Relaxed structures: ZrZn2

In ZrZn2, one Zr atom in 8 was replaced by Y or Nb. All runs used one cell of 24 atoms, in which the atoms and the lattice relaxed.

ZrZn2 (Fd-3m), relaxed in r2SCAN (VASP):
{"group": "Fd-3m", "origin": 2, "cell": {"a": 7.346}, "sites": [["Zn", "16d", 0, 0, 0.5], ["Zr", "8a", 0.125, 0.125, 0.125]]}

Y substituting for Zr in ZrZn2 (Fd-3m), 1 in 8, relaxed in r2SCAN (VASP):
{"group": "P-43m", "cell": {"a": 7.383}, "sites": [["Y", "1a", 0, 0, 0], ["Zn", "4e", 0.3761, 0.3761, 0.3761], ["Zn", "12i", 0.1279, 0.1279, 0.38], ["Zr", "3c", 0, 0.5, 0.5], ["Zr", "4e", 0.2502, 0.2502, 0.7498]]}

Y substituting for Zr in ZrZn2 (Fd-3m), 1 in 8, relaxed in PBEsol (Quantum ESPRESSO):
{"group": "P-43m", "cell": {"a": 7.309}, "sites": [["Y", "1a", 0, 0, 0], ["Zn", "4e", 0.3758, 0.3758, 0.3758], ["Zn", "12i", 0.1272, 0.1272, 0.3794], ["Zr", "3c", 0, 0.5, 0.5], ["Zr", "4e", 0.2519, 0.2519, 0.7481]]}

Nb substituting for Zr in ZrZn2 (Fd-3m), 1 in 8, relaxed in r2SCAN (VASP):
{"group": "P-43m", "cell": {"a": 7.313}, "sites": [["Nb", "1a", 0, 0, 0], ["Zn", "4e", 0.3748, 0.3748, 0.3748], ["Zn", "12i", 0.1237, 0.1237, 0.372], ["Zr", "3c", 0, 0.5, 0.5], ["Zr", "4e", 0.2456, 0.2456, 0.7544]]}

Nb substituting for Zr in ZrZn2 (Fd-3m), 1 in 8, relaxed in PBEsol (Quantum ESPRESSO):
{"group": "P-43m", "cell": {"a": 7.242}, "sites": [["Nb", "1a", 0, 0, 0], ["Zn", "4e", 0.3748, 0.3748, 0.3748], ["Zn", "12i", 0.1239, 0.1239, 0.3725], ["Zr", "3c", 0, 0.5, 0.5], ["Zr", "4e", 0.2459, 0.2459, 0.7541]]}
